MoV2TaC4 (Pmm2)

MoV2TaC4 was derived from TiV2TaC4 (Pmm2; itself made from TaC by substitution) by replacing Ti by Mo.

How was it computed?
We optimised the atoms and lattice with plane-wave r2SCAN in our DFT code, keeping the symmetry. For comparison we relaxed it with the hybrid HSE06 (our DFT code), PBEsol (our DFT code) and the machine-learned potential PET-OMAD-S.

Computing times, on virtual CPUs of a shared AMD EPYC server
Method | k-points | One run
r2SCAN (our DFT code) | 13×9×7 | 81 s on 1 CPU
r2SCAN (VASP) | 13×9×7 | not given
PBEsol (our DFT code) | 13×9×7 | 52 s on 1 CPU
r2SCAN (our DFT code, second run) | 13×9×7 | 54 s on 1 CPU
HSE06 (our DFT code) | 11×7×6 | 85 s on 4 CPUs
PET-OMAD-S | n/a | under 1 s on 1 CPU
One run is the wall time to compute the 8-atom cell from scratch, at fixed geometry with those k-points, plus any analysis of its bands, orbitals and charges, which differs between methods.

The formation energy's elemental references include diamond-cubic C. HSE06 tends to make a metal's bands too wide and its moments too large, so a GGA is often nearer to measurement. The density of states is a broadened average over interpolated bands, and can be 20% or more from the value at the Fermi level itself.

What does the calculation predict?
Property | r2SCAN | HSE06 | PBEsol | PET-OMAD-S
Formation energy (eV/atom) | −0.443 | −0.404 | −0.403 | −0.399
Volume per atom (Å³) | 9.89 | 9.69 | 9.71 | 9.71
Bulk modulus (GPa) | n/a | n/a | 333 | 299
Density of states at E_F (states/eV per atom) | 0.47 | 0.35 | 0.48 | n/a
Shear modulus (GPa) | n/a | n/a | 217 | 161
Debye temperature from elasticity (K) | n/a | n/a | 754 | 652

It has no band gap in r2SCAN, and the states at the Fermi level are mainly V d and Mo d. It has none in HSE06 either.

What is known of its stability?
At 0 K, PBEsol finds an imaginary vibration in a supercell of 192 atoms, which may only come from too few k-points.

Where are the atoms?
data_MoV2TaC4
_symmetry_space_group_name_H-M 'Pmm2'
_symmetry_Int_Tables_number 25
_cell_length_a 3.033
_cell_length_b 4.307
_cell_length_c 6.059
_cell_angle_alpha 90
_cell_angle_beta 90
_cell_angle_gamma 90
loop_
_atom_site_label
_atom_site_fract_x
_atom_site_fract_y
_atom_site_fract_z
C1 0 0.5 0.4916
C2 0.5 0 0.7597
C3 0 0.5 0.0106
C4 0.5 0 0.2394
Mo1 0.5 0.5 0.7623
V1 0 0 0.0042
V2 0.5 0.5 0.2364
Ta1 0 0 0.4957